Relaxed structures: W2MoAl

In W2MoAl, one Mo atom in 8 was replaced by V, Fe or Nb. All runs used one cell of 32 atoms, in which the atoms and the lattice relaxed.

W2MoAl (Ama2), relaxed in PBEsol:
{"group": "Ama2", "cell": {"a": 4.964, "b": 6.977, "c": 6.976}, "sites": [["Al", "4b", 0.25, 0.2523, 0.7506], ["Mo", "4b", 0.25, 0.1258, 0.3765], ["W", "4a", 0, 0, 0.9989], ["W", "4b", 0.25, 0.3758, 0.1266]]}

W2MoAl (Ama2), relaxed in r2SCAN+rVV10:
{"group": "Ama2", "cell": {"a": 4.973, "b": 6.991, "c": 6.99}, "sites": [["Al", "4b", 0.25, 0.2519, 0.7506], ["Mo", "4b", 0.25, 0.1258, 0.3764], ["W", "4a", 0, 0, 0.999], ["W", "4b", 0.25, 0.3757, 0.1266]]}

W2MoAl (Ama2), relaxed in HSE06:
{"group": "Ama2", "cell": {"a": 4.97, "b": 6.984, "c": 6.982}, "sites": [["Al", "4b", 0.25, 0.2523, 0.7506], ["Mo", "4b", 0.25, 0.1258, 0.3765], ["W", "4a", 0, 0, 0.9989], ["W", "4b", 0.25, 0.3758, 0.1265]]}

W2MoAl (Ama2), relaxed in HSE12:
{"group": "Ama2", "cell": {"a": 4.964, "b": 6.976, "c": 6.974}, "sites": [["Al", "4b", 0.25, 0.2478, 0.2506], ["Mo", "4b", 0.25, 0.3743, 0.8765], ["W", "4a", 0, 0, 0.999], ["W", "4b", 0.25, 0.1242, 0.6265]]}

V substituting for Mo in W2MoAl (Ama2), 1 in 8, relaxed in r2SCAN:
32
Lattice="-4.9827 6.9907 0.0096 -4.9827 -6.9907 -0.0096 4.9827 0.0096 6.9925" pbc="T T T"
W -4.982 -6.985 -0.01
W -7.474 0.006 -0.001
W -3.737 -4.387 0.9
W -6.228 -2.627 0.882
W -1.246 -2.627 0.882
W -3.737 2.628 0.888
Al -3.737 -1.736 1.747
Al -6.245 1.73 1.763
Al -1.229 1.73 1.763
Al -3.737 5.278 1.762
Mo -6.236 -0.875 2.63
Mo -1.239 -0.875 2.63
Mo -3.737 0.881 2.633
V 1.246 0.883 2.634
W -4.983 -3.498 3.481
W -2.491 -3.498 3.481
W -4.981 3.503 3.493
W -2.493 3.503 3.493
W -1.254 -6.115 4.372
W -3.737 -0.863 4.379
W 1.246 -0.842 4.358
W -1.238 0.876 4.381
Al -1.243 -1.753 5.247
Al 1.246 1.762 5.23
Al -3.737 1.77 5.251
Al -1.249 5.238 5.256
Mo -1.246 -4.366 6.125
Mo 1.246 -2.608 6.124
Mo -1.246 2.624 6.134
Mo 1.246 4.382 6.133
W 0.001 0.011 6.985
W 2.49 0.011 6.985

V substituting for Mo in W2MoAl (Ama2), 1 in 8, relaxed in PBEsol:
32
Lattice="-4.9639 6.9607 0.0109 -4.9639 -6.9607 -0.0109 4.9639 0.0109 6.9624" pbc="T T T"
W -3.723 -4.369 0.897
W -6.204 -2.616 0.878
W -1.241 -2.616 0.878
W -3.723 2.617 0.885
Al -3.723 -1.726 1.739
Al -6.222 1.721 1.755
Al -1.224 1.721 1.755
Al -3.723 5.259 1.756
Mo -6.211 -0.871 2.619
Mo -1.234 -0.871 2.619
Mo -3.723 0.878 2.622
V 1.241 0.881 2.623
W -4.964 -3.482 3.465
W -2.482 -3.482 3.465
W -4.963 3.489 3.478
W -2.483 3.489 3.478
W 1.241 -0.836 4.338
W -1.248 -6.088 4.352
W -3.723 -0.858 4.361
W -1.233 0.873 4.363
Al -1.237 -1.747 5.223
Al -3.723 1.766 5.23
Al 1.241 1.758 5.208
Al -1.245 5.214 5.234
Mo -1.241 -4.347 6.097
Mo 1.241 -2.596 6.097
Mo -1.241 2.614 6.108
Mo 1.241 4.364 6.108
W 0 -6.945 6.95
W -2.482 0.016 6.96
W 0.001 0.013 6.954
W 2.481 0.012 6.954

V substituting for Mo in W2MoAl (Ama2), 1 in 8, relaxed in r2SCAN+rVV10:
32
Lattice="-4.9717 6.9753 0.0098 -4.9717 -6.9753 -0.0098 4.9717 0.0098 6.9772" pbc="T T T"
W -4.971 -6.97 -0.01
W -7.458 0.006 -0.001
W -3.729 -4.378 0.898
W -6.214 -2.621 0.879
W -1.243 -2.621 0.879
W -3.729 2.622 0.886
Al -3.729 -1.732 1.743
Al -6.232 1.727 1.759
Al -1.226 1.727 1.759
Al -3.729 5.267 1.759
Mo -6.222 -0.873 2.624
Mo -1.236 -0.873 2.624
Mo -3.729 0.879 2.627
V 1.243 0.882 2.628
W -4.972 -3.49 3.473
W -2.486 -3.49 3.473
W -4.97 3.496 3.486
W -2.487 3.496 3.486
W 1.243 -0.84 4.348
W -1.251 -6.101 4.362
W -3.729 -0.861 4.37
W -1.235 0.874 4.372
Al -1.24 -1.749 5.235
Al -3.729 1.766 5.24
Al 1.243 1.758 5.219
Al -1.246 5.227 5.245
Mo -1.243 -4.357 6.111
Mo 1.243 -2.602 6.111
Mo -1.243 2.619 6.121
Mo 1.243 4.372 6.12
W 0.001 0.012 6.969
W 2.485 0.012 6.969

V substituting for Mo in W2MoAl (Ama2), 1 in 8, relaxed in HSE06:
32
Lattice="-4.9689 6.9683 0.0101 -4.9689 -6.9683 -0.0101 4.9689 0.0101 6.9703" pbc="T T T"
W -4.969 -6.962 -0.011
W -7.453 0.006 -0.001
W -3.727 -4.374 0.898
W -6.211 -2.619 0.878
W -1.242 -2.619 0.878
W -3.727 2.62 0.885
Al -3.727 -1.729 1.741
Al -6.228 1.723 1.757
Al -1.225 1.723 1.757
Al -3.727 5.264 1.757
Mo -6.218 -0.872 2.622
Mo -1.235 -0.872 2.622
Mo -3.727 0.878 2.625
V 1.242 0.881 2.626
W -4.969 -3.486 3.469
W -2.484 -3.486 3.469
W -4.967 3.492 3.482
W -2.486 3.492 3.482
W 1.242 -0.837 4.342
W -1.25 -6.095 4.357
W -3.727 -0.86 4.365
W -1.234 0.873 4.367
Al -1.238 -1.749 5.23
Al -3.727 1.767 5.235
Al 1.242 1.758 5.213
Al -1.246 5.22 5.24
Mo -1.243 -4.352 6.105
Mo 1.242 -2.6 6.105
Mo -1.242 2.617 6.115
Mo 1.242 4.368 6.114
W 0.001 0.012 6.963
W 2.483 0.012 6.963

Fe substituting for Mo in W2MoAl (Ama2), 1 in 8, relaxed in r2SCAN:
32
Lattice="-4.9751 6.9754 0.0146 -4.9751 -6.9754 -0.0146 4.9751 0.0146 6.9782" pbc="T T T"
W -3.731 -4.38 0.905
W -6.22 -2.629 0.884
W -1.243 -2.629 0.884
W -3.731 2.623 0.888
Al -3.731 -1.726 1.736
Al -6.251 1.715 1.771
Al -1.212 1.715 1.771
Al -3.731 5.294 1.763
Mo -6.22 -0.875 2.628
Mo -1.243 -0.875 2.628
Mo -3.731 0.886 2.624
Fe 1.244 0.885 2.637
W -4.976 -3.478 3.471
W -2.487 -3.478 3.471
W -4.972 3.503 3.48
W -2.491 3.503 3.48
W 1.244 -0.832 4.343
W -1.24 -6.104 4.365
W -3.731 -0.858 4.371
W -1.247 0.872 4.379
Al -1.239 -1.752 5.239
Al -3.731 1.778 5.241
Al 1.244 1.763 5.198
Al -1.249 5.223 5.253
Mo -1.246 -4.358 6.116
Mo 1.244 -2.599 6.109
Mo -1.241 2.617 6.131
Mo 1.244 4.374 6.128
W -4.976 0.019 6.965
W -2.487 0.019 6.965
W 0.003 0.024 6.962
W 2.485 0.024 6.962

Fe substituting for Mo in W2MoAl (Ama2), 1 in 8, relaxed in PBEsol:
32
Lattice="-4.9559 6.9455 0.0147 -4.9559 -6.9455 -0.0147 4.9559 0.0147 6.9512" pbc="T T T"
W -3.717 -4.361 0.901
W -6.195 -2.617 0.88
W -1.239 -2.617 0.88
W -3.717 2.612 0.884
Al -3.717 -1.717 1.73
Al -6.225 1.707 1.762
Al -1.209 1.707 1.762
Al -3.717 5.271 1.757
Mo -6.195 -0.872 2.617
Mo -1.239 -0.872 2.617
Mo -3.717 0.883 2.614
Fe 1.239 0.883 2.627
W -4.957 -3.464 3.458
W -2.477 -3.464 3.458
W -4.954 3.488 3.467
W -2.48 3.488 3.467
W -1.235 -6.077 4.347
W 1.239 -0.827 4.326
W -3.717 -0.854 4.354
W -1.243 0.869 4.362
Al -1.234 -1.746 5.218
Al -3.717 1.772 5.221
Al 1.239 1.758 5.181
Al -1.243 5.199 5.232
Mo -1.241 -4.34 6.091
Mo 1.239 -2.587 6.086
Mo -1.237 2.606 6.106
Mo 1.239 4.355 6.105
W -4.957 0.018 6.938
W -2.477 0.018 6.938
W 0.002 0.023 6.936
W 2.476 0.023 6.936

Fe substituting for Mo in W2MoAl (Ama2), 1 in 8, relaxed in r2SCAN+rVV10:
32
Lattice="-4.9639 6.96 0.0146 -4.9639 -6.96 -0.0146 4.9639 0.0146 6.963" pbc="T T T"
W -3.723 -4.371 0.903
W -6.206 -2.623 0.881
W -1.24 -2.623 0.881
W -3.723 2.617 0.886
Al -3.723 -1.723 1.732
Al -6.236 1.712 1.767
Al -1.209 1.712 1.767
Al -3.723 5.282 1.76
Mo -6.206 -0.873 2.622
Mo -1.24 -0.873 2.622
Mo -3.723 0.884 2.618
Fe 1.241 0.884 2.631
W -4.964 -3.471 3.464
W -2.481 -3.471 3.464
W -4.961 3.495 3.473
W -2.485 3.495 3.473
W 1.241 -0.829 4.333
W -1.238 -6.09 4.355
W -3.723 -0.856 4.361
W -1.244 0.87 4.369
Al -1.236 -1.748 5.227
Al -3.723 1.774 5.23
Al 1.241 1.759 5.187
Al -1.246 5.212 5.242
Mo -1.243 -4.348 6.103
Mo 1.241 -2.593 6.096
Mo -1.239 2.612 6.117
Mo 1.241 4.364 6.115
W 0.003 0.023 6.948
W 2.479 0.023 6.948
W -4.965 0.019 6.951
W -2.481 0.019 6.951

Fe substituting for Mo in W2MoAl (Ama2), 1 in 8, relaxed in HSE06:
32
Lattice="-4.9628 6.9552 0.0174 -4.9628 -6.9552 -0.0174 4.9628 0.0174 6.9535" pbc="T T T"
W -3.722 -4.367 0.901
W -6.206 -2.627 0.878
W -3.722 2.617 0.885
W -6.201 4.328 0.895
Al -3.722 -1.717 1.724
Al -6.242 1.703 1.771
Al -1.202 1.703 1.771
Al -3.722 5.292 1.758
Mo -6.203 -0.875 2.62
Mo -1.242 -0.875 2.62
Mo -3.722 0.885 2.616
Fe 1.241 0.882 2.626
W -4.964 -3.46 3.456
W -2.48 -3.46 3.456
W -4.956 3.495 3.467
W -2.488 3.495 3.467
W 1.241 -0.825 4.325
W -3.722 -0.853 4.355
W -6.198 0.867 4.367
W -1.246 0.867 4.367
Al -1.232 -1.75 5.223
Al -3.722 1.783 5.224
Al 1.241 1.762 5.17
Al -1.249 5.205 5.24
Mo -1.245 -4.341 6.097
Mo 1.241 -2.589 6.087
Mo -1.236 2.614 6.114
Mo 1.241 4.364 6.107
W -4.964 0.023 6.936
W -2.48 0.023 6.936
W 0.006 0.029 6.938
W 2.476 0.029 6.938

Nb substituting for Mo in W2MoAl (Ama2), 1 in 8, relaxed in r2SCAN:
32
Lattice="-4.9928 7.0171 -0.0001 -4.9928 -7.0171 0.0001 4.9928 -0.0001 7.0182" pbc="T T T"
W -3.745 -4.37 0.876
W -6.239 -2.633 0.885
W -1.25 -2.633 0.885
W -3.745 2.636 0.887
Al -3.745 -1.741 1.76
Al -6.229 1.748 1.754
Al -1.26 1.748 1.754
Al -3.745 5.259 1.753
Mo -6.236 -0.884 2.643
Mo -1.253 -0.884 2.643
Mo -3.745 0.879 2.644
Nb 1.248 0.879 2.639
W -4.994 -3.503 3.505
W -2.495 -3.503 3.505
W -4.992 3.508 3.506
W -2.497 3.508 3.506
W -1.243 -6.145 4.399
W -3.745 -0.872 4.397
W 1.248 -0.885 4.409
W -1.253 0.872 4.399
Al -1.249 -1.766 5.268
Al -3.745 1.766 5.266
Al 1.248 1.769 5.28
Al -1.247 5.251 5.268
Mo -1.247 -4.389 6.149
Mo -1.25 2.628 6.149
Mo 1.248 4.391 6.147
Mo 1.248 -2.627 6.151
W -4.993 -0.001 7.007
W -2.496 -0.001 7.007
W 0 -0.003 7.014
W 2.496 -0.003 7.014

Nb substituting for Mo in W2MoAl (Ama2), 1 in 8, relaxed in PBEsol:
32
Lattice="-4.9732 6.9865 -0.0004 -4.9732 -6.9865 0.0004 4.9732 -0.0004 6.9877" pbc="T T T"
W -3.73 -4.351 0.874
W -6.215 -2.622 0.882
W -1.245 -2.622 0.882
W -3.73 2.625 0.883
Al -6.206 1.738 1.746
Al -1.254 1.738 1.746
Al -3.73 5.239 1.746
Al -3.73 -1.731 1.752
Mo -6.211 -0.88 2.632
Mo -1.249 -0.88 2.632
Mo -3.73 0.875 2.633
Nb 1.243 0.875 2.628
W -4.974 -3.488 3.49
W -2.486 -3.488 3.49
W -4.973 3.492 3.49
W -2.487 3.492 3.49
W -1.238 -6.118 4.38
W -3.73 -0.868 4.378
W 1.243 -0.88 4.389
W -1.249 0.868 4.38
Al -1.244 -1.761 5.245
Al -3.73 1.761 5.244
Al -1.243 5.226 5.244
Al 1.243 1.763 5.256
Mo -1.242 -4.37 6.122
Mo 1.243 -2.616 6.125
Mo -1.245 2.616 6.122
Mo 1.243 4.373 6.121
W -4.974 -0.003 6.975
W -2.486 -0.003 6.975
W 0 -0.004 6.983
W 2.487 -0.004 6.983

Nb substituting for Mo in W2MoAl (Ama2), 1 in 8, relaxed in r2SCAN+rVV10:
32
Lattice="-4.9818 7.0015 0.0003 -4.9818 -7.0015 -0.0003 4.9818 0.0003 7.0027" pbc="T T T"
W -3.736 -4.36 0.875
W -6.225 -2.627 0.883
W -1.247 -2.627 0.883
W -3.736 2.63 0.885
Al -3.736 5.248 1.75
Al -3.736 -1.737 1.756
Al -6.216 1.744 1.75
Al -1.257 1.744 1.75
Mo -6.223 -0.882 2.637
Mo -1.25 -0.882 2.637
Mo -3.736 0.877 2.638
Nb 1.245 0.877 2.633
W -4.983 -3.495 3.497
W -2.49 -3.495 3.497
W -4.981 3.501 3.499
W -2.491 3.501 3.499
W -1.24 -6.131 4.389
W -3.736 -0.87 4.387
W 1.245 -0.882 4.399
W -1.25 0.871 4.389
Al -1.247 -1.762 5.256
Al -3.736 1.762 5.255
Al 1.245 1.765 5.268
Al -1.244 5.24 5.257
Mo -1.244 -4.379 6.135
Mo 1.245 -2.621 6.137
Mo -1.247 2.623 6.135
Mo 1.245 4.382 6.134
W -4.982 -0.001 6.991
W -2.49 -0.001 6.991
W 0 -0.003 6.998
W 2.491 -0.003 6.998

Nb substituting for Mo in W2MoAl (Ama2), 1 in 8, relaxed in HSE06:
32
Lattice="-4.9784 6.9952 -0.0007 -4.9784 -6.9952 0.0007 4.9784 -0.0007 6.9964" pbc="T T T"
W -3.734 -4.355 0.873
W -6.221 -2.626 0.882
W -1.247 -2.626 0.882
W -3.734 2.628 0.884
Al -6.212 1.74 1.749
Al -1.256 1.74 1.749
Al -3.734 5.245 1.746
Al -3.734 -1.733 1.754
Mo -6.219 -0.882 2.635
Mo -1.249 -0.882 2.635
Mo -3.734 0.876 2.636
Nb 1.245 0.875 2.631
W -4.979 -3.493 3.494
W -2.488 -3.493 3.494
W -4.978 3.498 3.495
W -2.49 3.498 3.495
W -1.24 -6.126 4.386
W -3.734 -0.869 4.383
W 1.245 -0.883 4.396
W -1.249 0.869 4.385
Al -3.734 1.762 5.249
Al -1.246 -1.763 5.252
Al 1.245 1.764 5.262
Al -1.243 5.232 5.252
Mo -1.243 -4.375 6.131
Mo 1.245 -2.619 6.133
Mo -1.246 2.62 6.13
Mo 1.245 4.377 6.128
W -4.979 -0.001 6.985
W -2.489 -0.001 6.985
W 0 -0.004 6.992
W 2.489 -0.004 6.992

Nb substituting for Mo in W2MoAl (Ama2), 1 in 8, relaxed in HSE12:
32
Lattice="-4.9729 6.9872 -0.0009 -4.9729 -6.9872 0.0009 4.9729 -0.0009 6.9887" pbc="T T T"
W -3.73 -4.35 0.872
W -6.214 -2.622 0.881
W -1.245 -2.622 0.881
W -3.73 2.625 0.883
Al -6.205 1.738 1.747
Al -1.254 1.738 1.747
Al -3.73 5.239 1.744
Al -3.73 -1.731 1.753
Mo -6.212 -0.881 2.633
Mo -1.247 -0.881 2.633
Mo -3.73 0.875 2.633
Nb 1.243 0.874 2.628
W -4.974 -3.489 3.49
W -2.486 -3.489 3.49
W -4.972 3.494 3.492
W -2.487 3.494 3.492
W -1.239 -6.119 4.381
W -3.73 -0.868 4.378
W 1.243 -0.882 4.392
W -1.248 0.868 4.38
Al -1.245 -1.761 5.247
Al -3.73 1.76 5.243
Al -1.242 5.226 5.246
Al 1.243 1.762 5.255
Mo -1.241 -4.371 6.124
Mo 1.243 -2.617 6.126
Mo -1.245 2.617 6.123
Mo 1.243 4.371 6.121
W -4.973 -0.001 6.978
W -2.486 -0.001 6.978
W 0 -0.005 6.984
W 2.486 -0.004 6.984
